Computed properties of BiNbSe4 (Pnna)

This crystal was derived from BiTaO4 (Pnna) by replacing O by Se, then replacing Ta by Nb.

Method
GPAW relaxed the cell in PBEsol, with GPAW's PBE PAW data sets, plane waves to 500 eV, Gaussian smearing of 0.1 eV. That geometry also served for the hybrid HSE06 (VASP). A copy was also relaxed with the machine-learned potential SevenNet-l3i5.

Computing times, on virtual CPUs of a shared Intel Xeon server
Method | k-points | One run
PBEsol (GPAW) | 4×2×5 | 5.2 min on 8 CPUs
B1WC (VASP) | 2×1×3 | not given
HSE06 (VASP) | 2×1×3 | not given
SevenNet-l3i5 | n/a | under 1 s on 1 CPU
One run is the wall time to compute the 24-atom cell from scratch, at fixed geometry with those k-points, plus any analysis of its bands, orbitals and charges, which differs between methods.

A machine-learned potential finds that this structure, once disturbed, distorts and gains at least 49 meV per atom. Spin-orbit coupling is left out of the properties listed below, though the crystal holds Bi.

Structure
The crystal is orthorhombic, Pnna (No. 52), with a = 7.424 Å, b = 14.735 Å, c = 5.588 Å. Its sites are Se 8e (0.960, 0.1202, 0.054), 8e (0.223, 0.1767, 0.507); Nb 4d (0.466, 1/4, 1/4); Bi 4c (1/4, 0, 0.205). Nb has 6 Se at 2.55 to 2.58 Å; Bi has 6 Se at 2.77 to 3.11 Å.

Properties
Property | Method and value
Band gap (eV) | PBEsol gives 0.00, HSE06 gives 0.21
Formation energy (eV/atom) | PBEsol gives −0.391, SevenNet-l3i5 gives −0.406
Volume per atom (Å³) | PBEsol gives 25.47, SevenNet-l3i5 gives 28.19

It has no band gap in PBEsol.

Stability
At 0 K, SevenNet-l3i5 finds a vibration that is very soft or unstable.